Monoclinic K2ThSnSe3S from first principles

K2ThSnSe3S was modelled from K2ThSnSe4 (P2/m) by replacing 25% of the Se by S in an ordered pattern.

The DFT code relaxed the cell in r2SCAN, with the DFT code's soft PAW datasets, plane waves to 500 eV, Gaussian smearing of 0.02 eV. That geometry also served for the hybrid HSE06. A copy was also relaxed with PBEsol.

Computing times, on virtual CPUs of a shared AMD EPYC server
Method | k-points | One run
r2SCAN | 3×6×3 | 78 s on 1 CPU
PBEsol | 3×6×3 | 40 s on 1 CPU
r2SCAN+D3(BJ)-ATM | 3×6×3 | 45 s on 1 CPU
HSE06 | 2×3×2 | 70 s on 1 CPU
One run is the wall time to compute the 8-atom cell from scratch, at fixed geometry with those k-points, plus any analysis of its bands, orbitals and charges, which differs between methods.

Spin-orbit coupling is left out of the properties listed below, though the crystal holds Th. The formation energy's elemental references include the S8 molecule.

{"space_group": "Pm (No. 6)", "abc_angstrom": [7.572, 4.312, 7.864], "angles": [90, 107.86, 90], "sites": [["K", "1a", 0.005, 0, 0.0012], ["K", "1b", 0.4932, 0.5, 0.9913], ["S", "1a", 0.214, 0, 0.7004], ["Se", "1a", 0.769, 0, 0.2911], ["Se", "1b", 0.2534, 0.5, 0.2898], ["Se", "1b", 0.7544, 0.5, 0.7173], ["Sn", "1a", 0.5045, 0, 0.5014], ["Th", "1b", 0.0063, 0.5, 0.5073]]}

Method | Band gap (eV) | Formation energy (eV/atom) | Volume per atom (Å³) | Mean static permittivity
r2SCAN | 1.59 | −1.525 | 30.55 | 22.9
HSE06 | 1.87 | n/a | n/a | n/a
PBEsol | 1.23 | −1.319 | 29.57 | 18.9

In r2SCAN the gap is indirect; the valence edge is mainly Se p and Sn s; the conduction edge is mainly Th d.

At 0 K, r2SCAN finds no imaginary vibration at the zone centre. Its r2SCAN energy of mixing from K2ThSnSe4 and K2ThSnS4 in the P2/m structure is −4 meV/atom.